Computed properties of TaTi2C (Cmmm)

This crystal was modelled from HfTi2C (Cmmm) by replacing Hf by Ta.

Method
The geometry is from r2SCAN (VASP, 520 eV cutoff) under symmetry constraints. Single-point runs followed with RPA@r2SCAN (VASP). Values from PBEsol (VASP) and the machine-learned potential PET-OMat-S follow a separate relaxation.

Computing times, on virtual CPUs of a shared AMD EPYC server
Method | k-points | One run
r2SCAN (VASP) | 9×9×12 | not given
PBEsol (VASP) | 9×9×12 | not given
MS2 (VASP) | 9×9×12 | not given
TASK (VASP) | 9×9×12 | not given
RPA@r2SCAN (VASP) | n/a | not given
PET-OMat-S | n/a | under 1 s on 1 CPU
PBEsol+DMFT (w2dynamics) | 16×12×12 | 9 min on 8 CPUs
One run is the wall time to compute the 4-atom cell from scratch, at fixed geometry with those k-points, plus any analysis of its bands, orbitals and charges, which differs between methods. The RPA's time for a cell covers about twenty starts of its program, on the primitive cell and several k-meshes, which count as one run. DMFT's k-points and times are for primitive cells, which can have fewer atoms, and one run covers its bands and all the iterations of its loop.

The formation energy's elemental references include diamond-cubic C. The RPA's numerical error is about 5 meV per atom in a crystal with a clear gap and 15 in one without, or at times three times that, so it doesn't resolve smaller differences. Optical values are for the mean permittivity over polarisations, from direct transitions, broadened by 0.1 eV or more, and lack excitons, local fields and phonons. They have a k-mesh of their own (18×18×22), which can leave them a few per cent off. Free electrons have Gaussian fillings of 0.2 eV here, and an assumed damping of 0.1 eV. In tests on known metals, the reflectance of orange or red light was typically 5 points off, but up to 30 in coloured ones such as copper and gold. In tests on known crystals, the index and extinction at 193 nm were typically 0.1 off, and at times 0.6. The density of states is a broadened average over interpolated bands, and can be 20% or more from the value at the Fermi level itself.

Structure
The crystal is orthorhombic (Cmmm). Its primitive cell in extended XYZ format, in Å:
4
Lattice="2.2294 -4.3068 0 2.2294 4.3068 0 0 0 2.9993" pbc="T T T"
C 2.229 0 0
Ti 2.229 -1.435 1.5
Ti 2.229 1.435 1.5
Ta 0 0 0

Stability
At 0 K, PET-OMat-S finds no imaginary vibration in a supercell of 64 atoms.

Properties
Property | Method and value
Formation energy (eV/atom) | r2SCAN gives −0.499, PBEsol gives −0.444, RPA@r2SCAN gives −0.420, PET-OMat-S gives −0.439
Volume per atom (Å³) | r2SCAN gives 14.40, PBEsol gives 14.04, PET-OMat-S gives 14.50
Reflectance at 589 nm (%) | r2SCAN gives 51.6, PBEsol gives 52.3
Refractive index at 589 nm | r2SCAN gives 3.16, PBEsol gives 3.08
Extinction coefficient at 193 nm | r2SCAN gives 2.24, PBEsol gives 2.24
Bulk modulus (GPa) | PET-OMat-S gives 155
Density of states at E_F (states/eV per atom) | r2SCAN gives 0.69, PBEsol gives 0.76

It has no band gap in r2SCAN, and the states at the Fermi level are mainly Ti d and Ta d. Dynamical mean-field theory (PBEsol+DMFT in w2dynamics; U = 3.7 eV and J = 0.57 eV on Ti d) describes the paramagnet at 600 K. Such results depend on U and J. The paramagnet is a Fermi liquid. It has a mass enhancement of 1.1 and no large unscreened d moment.